Computed properties of KCuGaF6 (C2)

The starting structure is a calculated one from the Alexandria database (agm005071082).

We optimised the atoms and lattice with plane-wave r2SCAN in VASP, keeping the symmetry. We then ran the hybrid HSE06 (VASP) on the result. For comparison we relaxed it with PBEsol (GPAW).

Computing times, on virtual CPUs of a shared AMD EPYC server
Method | k-points | One run
r2SCAN (VASP) | 6×6×5 | not given
PBEsol (GPAW) | 6×6×5 | 2.4 min on 6 CPUs
MS1 (VASP) | 6×6×5 | not given
SCAN (VASP) | 6×6×5 | not given
LC-ωPBE (VASP) | 3×3×3 | not given
HSE06 (VASP) | 3×3×3 | not given
PBEsol+DMFT (w2dynamics) | 8×8×6 | not given
One run is the wall time to compute the 9-atom cell from scratch, at fixed geometry with those k-points, plus any analysis of its bands, orbitals and charges, which differs between methods. DMFT's k-points and times are for primitive cells, which can have fewer atoms, and one run covers its bands and all the iterations of its loop.

Optical values are for the mean permittivity over polarisations, from direct transitions, broadened by 0.1 eV or more, and lack excitons, local fields and phonons. They have a k-mesh of their own, which can leave them a few per cent off. For HSE06 they come from the transitions of r2SCAN, all moved by the difference between the direct gaps, which can jump by a few tenths of an eV where that gap changes its k-point or its bands. The onset of absorption is not the band gap. In tests on known crystals, it was typically 23% too low in PBEsol and 8% too low in r2SCAN, but 9% too high with the hybrid HSE06. Where d or f shells are partly filled, semilocal DFT can put their empty levels several eV too low, or make an insulator a metal, and the spectrum is then far off. The spins were started parallel, and another order may lie lower. A review of the runs doubts the onset of strong absorption (10 per μm) from HSE06 (VASP) and LC-ωPBE (VASP), as the result may have an error that comes from the set-up or the analysis.

The crystal is monoclinic (C2). Its primitive cell in POSCAR format:
KCuGaF6
1.0
2.6973 -4.4252 0.001
2.6973 4.4252 0.001
-0.2059 0 5.6667
F K Cu Ga
6 1 1 1
Direct
0.6137 0.6308 0.6875
0.3692 0.3863 0.3125
0.9529 0.3643 0.7084
0.6357 0.0471 0.2916
0.3678 0.0246 0.6712
0.9754 0.6322 0.3288
0.9996 0.0004 0
0.3229 0.6771 0.5
0.6603 0.3397 0.5

Band gap (eV): r2SCAN gives 1.20, HSE06 gives 4.65, PBEsol gives 0.33
Formation energy (eV/atom): r2SCAN gives −2.612, PBEsol gives −2.317
Spin moment per atom (μB): r2SCAN gives 0.11, HSE06 gives 0.11, PBEsol gives 0.11
Volume per atom (Å³): r2SCAN gives 15.03, PBEsol gives 15.26
Onset of strong absorption (10 per μm), in eV: HSE06 gives 8.13

In r2SCAN the valence edge is mainly Cu d and F p; the conduction edge is mainly Cu d. LC-ωPBE typically makes a semiconductor's gap 4.5 eV too wide. The hybrid LC-ωPBE in the program VASP disagrees on the band gap, giving 9.93 eV. The Bethe-Salpeter method HSE06+BSE in the program VASP has no result, as its attraction between an electron and a hole came out nearly as large as the gap, or larger. Dynamical mean-field theory (PBEsol+DMFT in w2dynamics; U = 9.4 eV and J = 0.98 eV on Cu d; a static U of 12 eV on F p) describes the paramagnet at 600 K. Such results depend on U and J, and a gap is typically 0.6 eV off. The paramagnet is an insulator, whose states are 69% Cu d just below the gap and 96% just above. It has a gap of about 6.5 eV and unscreened d moments of up to 1.0 μB.

At 0 K, the machine-learned potential SevenNet-l3i5 finds no imaginary vibration in a supercell of 72 atoms.